Relaxed structures: Ga2Se3

The outermost plane of Se on both faces of a (010) film of Ga2Se3 was replaced by S or Te. The film has 20 atoms in its cell. They relaxed, at the in-plane lattice that an earlier step gave it.

A (010) film of Ga2Se3, about 12 Å thick, relaxed in PBEsol (GPAW):
20
Lattice="6.6531 0 0 -2.1565 6.3059 0 0 0 22.8493" pbc="T T F"
Se -0.058 2.155 6.362
Se 2.465 5.426 6.602
Ga 1.901 3.201 7.045
Se -1.115 5.413 8.318
Ga -0.964 2.922 8.45
Ga 1.22 6.098 8.525
Se 3.333 2.235 8.743
Ga 0.058 0.013 10.393
Se 0.153 2.367 10.471
Se 2.339 5.227 10.539
Se -0.987 5.227 12.311
Se 3.48 2.367 12.379
Ga 3.385 0.013 12.457
Se 0.006 2.235 14.106
Ga 4.547 6.098 14.324
Ga 2.362 2.922 14.4
Se 2.211 5.413 14.532
Ga 5.228 3.201 15.805
Se -0.861 5.426 16.248
Se 3.269 2.155 16.487

A (010) film of Ga2Se3, about 12 Å thick, with S for the outermost Se, relaxed in PBEsol (GPAW):
20
Lattice="6.6531 0 0 -2.1565 6.3059 0 0 0 23.1246" pbc="T T F"
S -0.014 2.197 6.655
Se 2.438 5.406 6.72
Ga 1.876 3.195 7.213
Se -1.122 5.414 8.458
Ga -0.949 2.927 8.601
Ga 1.217 6.092 8.654
Se 3.348 2.226 8.866
Ga 0.054 0.012 10.536
Se 0.15 2.365 10.629
Se 2.335 5.223 10.67
Se 3.476 2.365 12.495
Se -0.992 5.223 12.454
Ga 3.381 0.012 12.589
Se 0.021 2.226 14.258
Ga 2.378 2.927 14.523
Ga 4.544 6.092 14.471
Se 2.204 5.414 14.667
Ga 5.202 3.195 15.912
Se -0.889 5.406 16.405
S 3.313 2.197 16.47

A (010) film of Ga2Se3, about 12 Å thick, with Te for the outermost Se, relaxed in PBEsol (GPAW):
20
Lattice="6.6531 0 0 -2.1565 6.3059 0 0 0 23.1246" pbc="T T F"
Te -0.126 2.131 6.219
Se 2.525 5.45 6.791
Ga 1.941 3.209 7.148
Se -1.104 5.41 8.446
Ga 5.657 2.908 8.542
Ga 1.225 6.1 8.687
Se 3.307 2.242 8.91
Ga 0.062 0.012 10.515
Se 0.153 2.368 10.554
Se 2.347 5.229 10.695
Se -0.98 5.229 12.429
Ga 3.389 0.012 12.61
Se 3.479 2.368 12.571
Se -0.019 2.242 14.215
Ga 4.552 6.1 14.438
Ga 2.33 2.908 14.583
Se 2.222 5.41 14.679
Ga 5.268 3.209 15.976
Se -0.802 5.45 16.333
Te 3.2 2.131 16.905
